Relaxed structures from a DFT study of Ce on Si's site in GeSi (F-43m)

They can include metastable forms and reference structures, such as a clean host or a free molecule. Learned potentials proposed many of the starting structures, and made any amorphous part.

A periodic cell (CeGe27Si26, net moment 2 μB), relaxed in DD-RSH-CAM:
54
Lattice="-8.3202 0 8.3202 0 8.3202 8.3202 -8.3202 8.3202 0" pbc="T T T"
Ge -2.803 5.546 2.772
Ge -0.335 2.794 3.127
Si -6.942 7.014 4.059
Si -4.17 4.151 4.154
Si -9.868 9.545 4.319
Ge -5.555 5.647 5.431
Ge -2.771 8.318 5.547
Ge -5.537 11.01 5.539
Ge -8.314 8.238 5.591
Ge -11.181 11.066 5.628
Ge -8.32 13.859 5.593
Si -6.947 4.238 6.805
Si -4.148 6.925 6.923
Si -6.949 9.678 6.947
Si -9.715 12.466 6.947
Si -9.714 6.844 6.959
Si -12.537 9.512 6.984
Ge -4.764 3.434 7.546
Ge -5.544 8.287 8.32
Ge -2.757 11.011 8.32
Ge -8.325 11.072 8.328
Ge -5.54 13.829 8.32
Ge -10.991 13.958 8.335
Ge -8.306 5.477 8.373
Ge -11.076 8.217 8.382
Ge -16.447 8.407 8.493
Ce -15.033 10.819 9.457
Si -9.751 4.11 9.748
Si -6.941 6.926 9.718
Si -9.707 9.68 9.705
Si -4.17 9.676 9.724
Si -6.94 12.469 9.712
Si -12.37 12.552 9.735
Si -9.617 15.326 9.718
Si -12.546 6.927 9.756
Ge -14.033 8.421 10.892
Ge -8.339 8.286 11.114
Ge -11.111 11.014 11.115
Ge -5.554 11.071 11.096
Ge -13.929 13.796 11.093
Ge -8.331 13.84 11.106
Ge -11.142 16.552 11.094
Si -12.543 9.583 12.426
Si -9.717 6.898 12.501
Si -6.926 9.676 12.482
Si -15.293 12.431 12.544
Si -9.705 12.436 12.486
Si -12.508 15.158 12.495
Ge -8.334 11.01 13.89
Ge -11.106 13.782 13.884
Ge -13.934 16.528 13.856
Si -9.651 9.581 15.322
Si -12.491 12.408 15.272
Si -15.303 15.241 15.326

A periodic cell (CeGe27Si26, charge -1, net moment 1 μB), relaxed in DD-RSH-CAM:
54
Lattice="-8.3202 0 8.3202 0 8.3202 8.3202 -8.3202 8.3202 0" pbc="T T T"
Ge -2.797 5.523 2.768
Ge -8.47 10.98 2.971
Si -6.942 7.01 4.073
Si -4.155 4.149 4.17
Si -9.809 9.589 4.264
Ge -5.546 5.654 5.44
Ge -5.552 11.032 5.536
Ge -8.325 8.25 5.582
Ge -11.135 11.023 5.582
Ge -8.321 13.834 5.597
Si -6.963 4.278 6.838
Si -4.154 6.958 6.933
Si -6.956 9.686 6.945
Si -9.738 12.464 6.939
Si -9.726 6.875 6.969
Si -12.55 9.623 6.991
Ge -4.649 3.674 7.429
Ge -5.556 8.307 8.333
Ge -2.747 11.029 8.342
Ge -8.339 11.077 8.327
Ge -5.543 13.836 8.329
Ge -11.026 13.942 8.341
Ge -8.345 5.491 8.391
Ge -11.113 8.255 8.366
Ge -16.496 8.332 8.475
Ce -14.918 10.676 9.241
Si -6.949 6.928 9.729
Si -9.726 9.69 9.713
Si -4.166 9.682 9.734
Si -6.943 12.463 9.716
Si -9.653 15.294 9.731
Si -9.719 4.089 9.796
Si -12.526 6.921 9.766
Si -12.434 12.558 9.758
Ge -14.019 8.395 10.911
Ge -8.35 8.295 11.123
Ge -11.132 11.037 11.12
Ge -5.552 11.076 11.111
Ge -13.948 13.809 11.138
Ge -8.331 13.833 11.117
Ge -11.131 16.567 11.112
Si -12.549 9.596 12.438
Si -9.722 6.891 12.509
Si -6.936 9.686 12.499
Si -15.332 12.422 12.531
Si -9.716 12.445 12.504
Si -12.515 15.189 12.511
Ge -11.092 8.33 13.866
Ge -8.333 11.031 13.918
Ge -11.117 13.801 13.901
Ge -13.922 16.565 13.889
Si -9.663 9.587 15.33
Si -12.495 12.406 15.285
Si -15.307 15.225 15.304

A periodic cell (CeGe27Si26, charge -2, net moment 2 μB), relaxed in DD-RSH-CAM:
54
Lattice="-8.3202 0 8.3202 0 8.3202 8.3202 -8.3202 8.3202 0" pbc="T T T"
Ge -8.167 8.346 0.209
Ge -2.79 5.503 2.761
Ge -8.385 10.887 2.864
Si -6.963 6.987 4.097
Si -4.146 4.144 4.181
Si -9.788 9.607 4.235
Ge -5.543 5.652 5.451
Ge -5.562 11.031 5.533
Ge -8.316 2.707 5.617
Ge -8.351 8.242 5.589
Ge -11.146 10.995 5.595
Ge -8.305 13.821 5.59
Si -6.968 4.3 6.852
Si -4.146 6.97 6.924
Si -6.966 9.678 6.944
Si -9.746 12.466 6.926
Si -9.736 6.871 6.992
Si -12.596 9.626 7.028
Ge -4.638 3.729 7.428
Ge -2.7 5.638 8.335
Ge -5.566 8.296 8.339
Ge -2.755 11.027 8.346
Ge -8.351 11.073 8.326
Ge -5.548 13.833 8.33
Ge -8.354 5.479 8.4
Ge -11.135 8.255 8.362
Ce -14.746 10.607 9.138
Si -6.962 6.919 9.74
Si -9.738 9.677 9.71
Si -4.174 9.673 9.742
Si -6.949 12.458 9.722
Si -9.665 15.294 9.75
Si -9.701 4.059 9.805
Si -12.532 6.917 9.778
Si -12.432 12.61 9.76
Ge -14.054 8.369 10.927
Ge -8.355 8.297 11.128
Ge -11.15 11.039 11.1
Ge -5.556 11.068 11.122
Ge -13.955 13.8 11.145
Ge -8.351 13.815 11.131
Ge -11.144 16.558 11.132
Si -12.565 9.592 12.427
Si -9.727 6.886 12.515
Si -6.935 9.669 12.51
Si -15.351 12.388 12.495
Si -9.726 12.416 12.515
Si -12.549 15.191 12.515
Ge -11.085 8.354 13.866
Ge -11.12 13.808 13.893
Ge -13.918 16.564 13.915
Si -12.497 12.406 15.279
Si -15.323 15.238 15.322
Si -9.651 9.587 15.354

A periodic cell (CeGe27Si26, charge +2, net moment 2 μB), relaxed in DD-RSH-CAM:
54
Lattice="-8.3202 0 8.3202 0 8.3202 8.3202 -8.3202 8.3202 0" pbc="T T T"
Ge -2.827 5.598 2.789
Ge -0.484 2.909 3.254
Si -4.202 4.168 4.124
Si -6.948 7.001 4.07
Si -9.885 9.479 4.341
Ge -5.54 5.636 5.459
Ge -2.77 8.311 5.545
Ge -5.53 11.014 5.545
Ge -2.812 2.852 5.588
Ge -0.011 5.604 5.611
Ge -8.291 8.23 5.619
Si -6.915 4.165 6.818
Si -12.364 9.429 6.829
Si -9.688 6.8 6.948
Si -4.151 6.931 6.924
Si -6.939 9.687 6.952
Si -9.669 12.491 6.98
Ge -4.976 3.041 7.749
Ge -2.68 5.644 8.314
Ge -5.539 8.291 8.314
Ge -2.773 11.018 8.302
Ge -8.303 11.072 8.338
Ge -5.541 13.84 8.313
Ge -8.263 5.45 8.372
Ge -11.01 8.204 8.377
Ge -16.443 8.466 8.511
Si -9.785 4.138 9.724
Si -6.931 6.926 9.702
Si -12.555 6.965 9.711
Si -9.683 9.685 9.705
Si -4.176 9.689 9.711
Ce -15.194 10.85 9.685
Si -12.364 12.488 9.686
Si -6.933 12.486 9.707
Si -9.615 15.33 9.723
Ge -14.048 8.449 10.895
Ge -5.605 5.447 11.034
Ge -2.849 8.23 11.068
Ge -8.322 8.283 11.1
Ge -11.087 11.015 11.11
Ge -5.562 11.072 11.077
Ge -8.324 13.848 11.096
Si -12.529 9.614 12.426
Si -9.711 6.925 12.488
Si -6.926 9.685 12.461
Si -9.696 12.446 12.469
Si -12.5 15.118 12.46
Si -15.278 12.457 12.563
Ge -5.595 8.207 13.792
Ge -8.335 11.014 13.861
Ge -11.096 13.774 13.867
Si -9.655 9.616 15.304
Si -12.491 12.435 15.261
Si -15.258 15.296 15.338

A periodic cell (CeGe27Si26, charge -4, net moment 2 μB), relaxed in DD-RSH-CAM:
54
Lattice="-8.3202 0 8.3202 0 8.3202 8.3202 -8.3202 8.3202 0" pbc="T T T"
Ge -5.5 2.774 2.771
Ge -0.988 3.535 3.771
Si -6.84 6.932 4.103
Si -9.648 9.515 4.11
Si -4.087 4.16 4.162
Ge -5.54 5.5 5.513
Ge -8.271 8.228 5.531
Ge -8.283 2.754 5.59
Ge -11.108 10.972 5.566
Si -9.66 6.911 6.924
Si -4.119 6.905 6.895
Si -6.918 9.711 6.875
Si -9.71 12.483 6.857
Si -6.828 4.115 6.972
Si -12.558 9.708 7.008
Ge -10.991 2.769 8.346
Ge -8.245 5.57 8.254
Ge -11.078 8.29 8.285
Ge -5.496 8.335 8.273
Ge -8.313 11.099 8.272
Ge -11.055 13.818 8.319
Ge -16.434 8.357 8.437
Ge -14.025 10.894 8.504
Si -12.506 12.438 9.615
Si -9.653 15.245 9.623
Si -9.51 4.195 9.675
Si -12.48 6.955 9.692
Si -6.882 6.967 9.661
Si -9.698 9.71 9.672
Si -4.103 9.708 9.697
Si -6.905 12.474 9.682
Ce -16.081 10.38 10.496
Ge -13.993 8.383 10.874
Ge -11.044 5.565 11.03
Ge -5.471 5.565 11.029
Ge -8.292 8.332 11.071
Ge -11.12 11.078 11.066
Ge -8.307 13.857 11.087
Ge -11.07 16.55 11.051
Si -15.23 12.51 12.276
Si -12.538 9.633 12.391
Si -12.462 15.229 12.436
Si -9.706 6.98 12.473
Si -6.897 9.708 12.479
Si -9.677 12.432 12.464
Ge -8.267 5.559 13.806
Ge -13.887 11.098 13.763
Ge -11.064 13.841 13.847
Ge -11.083 8.374 13.851
Ge -13.829 16.606 13.857
Si -12.45 12.419 15.225
Si -15.244 15.265 15.24
Si -9.619 9.626 15.312
Ge -13.823 13.844 16.595

A periodic cell (CeGe27Si26, charge -3, net moment 1 μB), relaxed in DD-RSH-CAM:
54
Lattice="-8.3202 0 8.3202 0 8.3202 8.3202 -8.3202 8.3202 0" pbc="T T T"
Ge -2.695 2.708 0.031
Ge -2.873 5.661 2.799
Ge -0.851 3.762 3.707
Si -9.565 9.619 3.942
Si -6.868 6.93 4.11
Si -4.147 4.147 4.186
Ge -11.017 10.977 5.442
Ge -5.574 5.508 5.533
Ge -8.307 8.269 5.488
Si -12.412 9.627 6.833
Si -9.648 6.881 6.908
Si -4.129 6.893 6.914
Si -6.946 9.678 6.889
Si -9.73 12.468 6.876
Si -6.839 4.058 6.95
Ge -8.25 5.477 8.296
Ge -11.062 8.254 8.282
Ge -5.52 8.31 8.281
Ge -13.804 10.861 8.268
Ge -8.321 11.083 8.282
Ge -11.051 13.817 8.337
Ge -16.417 8.377 8.523
Si -12.483 12.385 9.601
Si -9.647 15.251 9.638
Si -9.789 4.316 9.701
Si -6.901 6.926 9.675
Si -12.539 6.984 9.678
Si -9.701 9.684 9.673
Si -4.129 9.654 9.718
Si -6.924 12.46 9.697
Ce -15.828 10.626 10.3
Ge -14.034 8.372 10.893
Ge -13.808 13.815 11
Ge -8.309 8.298 11.077
Ge -11.114 11.041 11.078
Ge -5.519 11.065 11.086
Ge -8.32 13.841 11.095
Ge -11.054 16.546 11.067
Si -12.547 9.606 12.396
Si -12.468 15.193 12.412
Si -9.733 6.989 12.51
Si -6.905 9.675 12.469
Si -9.69 12.415 12.471
Si -15.179 12.686 12.542
Ge -13.88 11.058 13.805
Ge -11.083 13.816 13.85
Ge -13.842 16.553 13.824
Ge -11.101 8.386 13.887
Ge -8.302 11.031 13.893
Ge -8.317 5.665 13.954
Si -12.446 12.404 15.248
Si -9.596 9.591 15.333
Si -15.221 15.312 15.319
Ge -13.833 13.813 16.609

A periodic cell (CeGe27Si26, net moment 2 μB), relaxed in DD-RSH-CAM:
54
Lattice="-8.3202 0 8.3202 0 8.3202 8.3202 -8.3202 8.3202 0" pbc="T T T"
Ge -2.81 5.522 2.791
Ge -8.511 11.042 3.015
Si -6.937 7.017 4.068
Si -4.172 4.136 4.175
Si -9.841 9.595 4.296
Ge -5.549 5.641 5.447
Ge -2.771 8.299 5.545
Ge -5.544 11.023 5.542
Ge -8.323 8.252 5.578
Ge -11.192 11.036 5.637
Ge -8.338 13.832 5.612
Si -6.967 4.241 6.83
Si -4.156 6.934 6.936
Si -6.954 9.68 6.943
Si -9.717 6.856 6.953
Si -12.585 9.539 7.026
Si -9.745 12.453 6.955
Ge -4.76 3.515 7.553
Ge -5.549 8.301 8.324
Ge -2.756 11.022 8.328
Ge -8.328 11.074 8.325
Ge -5.543 13.835 8.324
Ge -11.017 13.945 8.345
Ge -8.325 5.485 8.393
Ge -11.082 8.231 8.38
Ge -16.45 8.381 8.464
Ce -15.001 10.684 9.339
Si -6.941 6.93 9.719
Si -9.705 9.682 9.707
Si -4.166 9.677 9.729
Si -6.94 12.466 9.71
Si -9.631 15.324 9.719
Si -9.735 4.099 9.769
Si -12.525 6.919 9.755
Si -12.402 12.546 9.768
Ge -14.017 8.422 10.885
Ge -5.63 5.485 11.115
Ge -8.341 8.284 11.114
Ge -11.1 11.021 11.123
Ge -5.553 11.073 11.096
Ge -8.321 13.85 11.1
Ge -11.126 16.571 11.106
Si -12.533 9.604 12.439
Si -9.711 6.884 12.502
Si -6.93 9.679 12.478
Si -15.306 12.435 12.545
Si -9.701 12.462 12.488
Si -12.503 15.174 12.495
Ge -8.334 11.016 13.887
Ge -11.114 13.79 13.89
Ge -13.935 16.543 13.858
Si -9.664 9.598 15.31
Si -12.495 12.411 15.279
Si -15.298 15.227 15.301

A periodic cell (CeGe27Si26, charge -1, net moment 1 μB), relaxed in DD-RSH-CAM:
54
Lattice="-8.3202 0 8.3202 0 8.3202 8.3202 -8.3202 8.3202 0" pbc="T T T"
Ge -2.775 5.52 2.762
Ge -8.54 10.963 3.006
Si -6.962 7.016 4.062
Si -4.154 4.149 4.158
Si -9.867 9.574 4.31
Ge -5.541 5.674 5.409
Ge -5.544 11.017 5.532
Ge -8.338 8.244 5.592
Ge -8.306 13.832 5.57
Ge -11.211 11.036 5.662
Si -6.955 4.306 6.787
Si -4.142 6.942 6.921
Si -6.955 9.677 6.944
Si -9.719 12.466 6.934
Si -9.728 6.861 6.976
Si -12.648 9.558 7.084
Ge -4.725 3.583 7.523
Ge -5.554 8.287 8.328
Ge -2.756 11.015 8.325
Ge -8.336 11.067 8.33
Ge -5.542 13.823 8.321
Ge -10.977 13.975 8.331
Ge -8.318 5.483 8.377
Ge -11.109 8.238 8.371
Ge -16.449 8.37 8.52
Ce -14.907 10.737 9.283
Si -6.952 6.926 9.73
Si -9.722 9.67 9.706
Si -4.173 9.674 9.731
Si -6.943 12.461 9.717
Si -9.634 15.318 9.749
Si -9.71 4.071 9.76
Si -12.535 6.912 9.762
Si -12.358 12.614 9.759
Ge -14.044 8.401 10.888
Ge -8.344 8.294 11.121
Ge -11.121 11.023 11.108
Ge -5.558 11.064 11.11
Ge -13.938 13.796 11.104
Ge -8.341 13.821 11.122
Ge -11.152 16.555 11.117
Si -12.553 9.583 12.419
Si -9.718 6.896 12.507
Si -6.926 9.665 12.497
Si -15.312 12.391 12.495
Si -9.711 12.421 12.507
Si -12.539 15.178 12.502
Ge -11.084 8.338 13.87
Ge -8.315 11.013 13.917
Ge -11.113 13.8 13.882
Ge -13.926 16.547 13.89
Si -9.64 9.579 15.348
Si -12.49 12.406 15.268
Si -15.31 15.231 15.321
